Magnetic moments of Ba3SmV2O8 (Amm2)

The starting structure is that of Sr3SmCo2O8 (Amm2), with Co replaced by V, and Sr replaced by Ba.

Method
VASP relaxed the atoms and the lattice in PBE+U, with PBE PAW potentials (O, V_pv, Ba_sv_GW, Sm_3), a 520 eV cutoff, Gaussian smearing of 0.05 eV, U = 3.25 eV on V d and 4×4×4 k-points along the computed cell's own vectors. r2SCAN was run once at that geometry, with no U, from the same starting spins. The spins are collinear and spin–orbit coupling is left out, so no moment has an orbital part. An atom's moment is the part within a sphere round it, so the atoms' moments needn't add up to the cell's. In a test, such moments on V to Ni lay typically 0.2 to 0.4 μB from measured ordered moments. In a test, a search of spin orders like the one below ended with antiparallel spins for three in four known antiferromagnets, and with parallel ones for seven in eight ferromagnets.

Computing times, on virtual CPUs of a shared Intel Xeon server
Method | k-points | Work | Runs | Total CPU time
PBE+U (VASP) | 4×4×4 | 1 cell of 14 atoms, relaxed | 7 | 5.7 h
r2SCAN (VASP) | 4×4×4 | 1 cell of 14 atoms, fixed geometry | 1 | 50 min
A total includes any relaxation, mostly from another method's geometry, and further runs for band edges, spin states, other properties or references, whose cells and meshes can differ.

A machine-learned potential finds that the relaxed structure, once disturbed, distorts and gains about 9 meV per atom or more. The 4f electrons of Sm are frozen in the core, as in Sm³⁺, so no computed moment includes theirs. By Hund's rules the free ion has 0.71 μB, from spin and orbit together, and a crystal's field can lower that. The PBE+U formation energy is against the pure elements, each relaxed by the same method but with no U on V. It includes the fitted corrections of Wang et al. (2021) that the Materials Project uses: −0.687 eV for each O and −1.700 eV for each V. In a test on known compounds, such values lay typically 0.05 eV per atom from measured enthalpies, and over 0.18 in one case of ten. It doesn't show whether the crystal is stable against other compounds.

Structure
The crystal is orthorhombic (Amm2). Its 14-atom cell in fractional coordinates:
a, b, c = 5.651, 7.138, 7.138 Å; α, β, γ = 46.54°, 90°, 90°
O 0 0.1421 0.1421
O 0.5 0.6927 0.6927
O 0.5 0.3408 0.3408
O 0 0.8473 0.8473
O 0.2564 0.2351 0.75
O 0.7436 0.75 0.2351
O 0.7436 0.2351 0.75
O 0.2564 0.75 0.2351
V 0.5 0.4951 0.4951
V 0 0.9976 0.9976
Ba 0 0.3521 0.3521
Ba 0 0.6453 0.6453
Ba 0.5 0.1485 0.1485
Sm 0.5 0.8683 0.8683

Spin moments in μB, without the 4f electrons of Sm, in the same order of atoms:
PBE+U: −0.03 0.00 0.00 −0.01 −0.01 −0.01 −0.01 −0.01 1.82 1.03 0.00 0.00 0.00 0.01
r2SCAN: −0.02 0.00 0.02 0.00 −0.02 −0.02 −0.02 −0.02 1.69 1.11 0.00 0.00 0.00 0.01

Results
Property | Method and value
Net spin moment of the 14-atom cell, without the 4f electrons of Sm | PBE+U gives 3.00 μB, r2SCAN gives 3.00 μB
Formation energy | PBE+U gives −3.038 eV/atom
Volume | PBE+U gives 14.93 Å³ per atom

In PBE+U the state given has parallel spins, and a gap at the computed k-points. Its spins started with sizes of 3 μB on V. The crystal was first relaxed from a start with parallel spins, and two other patterns of signs were then tried at that geometry. The first state is the one given. The nearest other had antiparallel spins that cancel, and lay within 1 meV per atom of V of it, above or below. So small a difference leaves the true order open. The relaxation kept the symmetry of the atoms and their starting spins. Any distortions of under 0.02 Å were then averaged out.